Relaxed structures: Sb2SeTe2

The amount of I in Sb2SeTe2 was varied, by putting it in place of one Se atom in cells of 35 and 20 atoms. In each cell the atoms and the lattice relaxed.

I substituting for Se in Sb2SeTe2 (R-3m), 14.3% I, relaxed in PBE+D3(BJ) (VASP):
{"group": "R-3", "cell": {"a": 11.182, "c": 29.527}, "sites": [["I", "3b", 0, 0, 0.5], ["Sb", "6c", 0, 0, 0.1094], ["Sb", "18f", 0.0439, 0.2354, 0.7746], ["Sb", "18f", 0.0503, 0.2517, 0.5657], ["Se", "18f", 0.0479, 0.2384, 0.1667], ["Te", "6c", 0, 0, 0.2844], ["Te", "18f", 0.0481, 0.2411, 0.3799], ["Te", "18f", 0.0577, 0.2369, 0.9531]]}

I substituting for Se in Sb2SeTe2 (R-3m), 25% I, relaxed in PBE+D3(BJ) (VASP):
{"group": "R-3m", "cell": {"a": 8.527, "c": 29.11}, "sites": [["I", "3b", 0, 0, 0.5], ["Sb", "6c", 0, 0, 0.1097], ["Sb", "18h", 0.0166, 0.5083, 0.8985], ["Se", "9d", 0, 0.5, 0.5], ["Te", "6c", 0, 0, 0.2937], ["Te", "18h", 0.0064, 0.5032, 0.714]]}
